RbHgBiBr3Cl3 (P1)

RbHgBiBr3Cl3 was built from RbHgBiBr6 (P312) by replacing 50% of the Br by Cl in an ordered pattern.

The geometry is from r2SCAN (our DFT code, 500 eV cutoff). Single-point runs followed with the hybrid HSE06 (VASP). Values from PBEsol (our DFT code) follow a separate relaxation.

Computing times, on virtual CPUs of a shared AMD EPYC server
Method | k-points | One run
r2SCAN (our DFT code) | 4×4×3 | 1.9 min on 1 CPU
PBEsol (our DFT code) | 4×4×3 | 60 s on 1 CPU
LAK (VASP) | 4×4×3 | not given
MS-PBEl (VASP) | 4×4×3 | not given
r2SCANh (VASP) | 2×2×2 | not given
HSE06 (VASP) | 2×2×2 | not given
One run is the wall time to compute the 9-atom cell from scratch, at fixed geometry with those k-points, plus any analysis of its bands, orbitals and charges, which differs between methods.

Spin-orbit coupling is left out of the properties listed below, though the crystal holds Bi and Hg. The formation energy's elemental references include the Br2 molecule.

The crystal is triclinic (P1). Its primitive cell in extended XYZ format, in Å:
9
Lattice="7.3568 -0.1078 0.1003 -3.7718 6.2853 0.0638 0.1027 0.135 7.252" pbc="T T T"
Br 3 0.208 5.369
Br 4.933 3.839 2.186
Br 1.275 2.182 2.143
Cl -1.324 2.597 5.378
Cl 2.264 4.012 5.223
Cl 0.94 6.208 2.126
Rb 3.468 6.296 7.241
Hg 3.781 2.047 3.682
Bi 0.101 4.174 3.732

Property | Method and value
Band gap (eV) | r2SCAN gives 3.08, HSE06 gives 3.76, PBEsol gives 2.64
Formation energy (eV/atom) | r2SCAN gives −1.215, PBEsol gives −1.088
Volume per atom (Å³) | r2SCAN gives 36.91, PBEsol gives 35.82
Bulk modulus (GPa) | PBEsol gives 9
Harmonic-mean electron mass (m_e) | r2SCAN gives 0.939, PBEsol gives 0.816
Mean electronic permittivity | r2SCAN gives 3.23, PBEsol gives 3.55

In r2SCAN the gap is indirect; the valence edge is mainly Br p and Cl p; the conduction edge is mainly Hg s and Br p. MS-PBEl in the program VASP disagrees on the harmonic-mean electron mass, giving 1.576 m_e.

At 0 K, r2SCAN finds a vibration that is very soft or unstable. Its r2SCAN energy of mixing from RbHgBiBr6 and RbHgBiCl6 in the P312 structure is −4 meV/atom.